Computed properties of KGeBi (R3m)

KGeBi was built from KGeSb (R3m) by replacing Sb by Bi.

How was it computed?
Structure relaxed by r2SCAN in the program VASP. Relaxed separately: PBEsol (Quantum ESPRESSO), the machine-learned potential PET-OMat-S and SG4 (VASP).

Computing times, on virtual CPUs of a shared Intel Xeon server
Method | k-points | One run
r2SCAN (VASP) | 8×8×8 | not given
PBEsol (Quantum ESPRESSO) | 8×8×8 | 2.3 min on 2 CPUs
SG4 (VASP) | 8×8×8 | not given
PET-OMat-S | n/a | under 1 s on 1 CPU
One run is the wall time to compute the 3-atom cell from scratch, at fixed geometry with those k-points, plus any analysis of its bands, orbitals and charges, which differs between methods.

SG4 is a GGA for solids, built on the semiclassical atom's expansion to fourth order.

Where are the atoms?
data_KGeBi
_symmetry_space_group_name_H-M 'R3m'
_symmetry_Int_Tables_number 160
_cell_length_a 4.263
_cell_length_b 4.263
_cell_length_c 19.528
_cell_angle_alpha 90
_cell_angle_beta 90
_cell_angle_gamma 120
loop_
_atom_site_label
_atom_site_fract_x
_atom_site_fract_y
_atom_site_fract_z
K1 0 0 0.9978
Ge1 0 0 0.2081
Bi1 0 0 0.8043

What does the calculation predict?
Property | Method and value
Formation energy (eV/atom) | r2SCAN gives −0.249, PBEsol gives −0.176, PET-OMat-S gives −0.168, SG4 gives −0.140
Volume per atom (Å³) | r2SCAN gives 34.15, PBEsol gives 33.48, PET-OMat-S gives 35.61, SG4 gives 33.37
Bulk modulus (GPa) | PBEsol gives 25, PET-OMat-S gives 21, SG4 gives 25
Shear modulus (GPa) | PBEsol gives 15, PET-OMat-S gives 12, SG4 gives 15
Debye temperature from elasticity (K) | PBEsol gives 175, PET-OMat-S gives 157, SG4 gives 174
Highest TO phonon at Γ (cm⁻¹) | PBEsol gives 191, PET-OMat-S gives 185, SG4 gives 194

What is known of its stability?
At 0 K, PBEsol finds no imaginary vibration at the zone centre.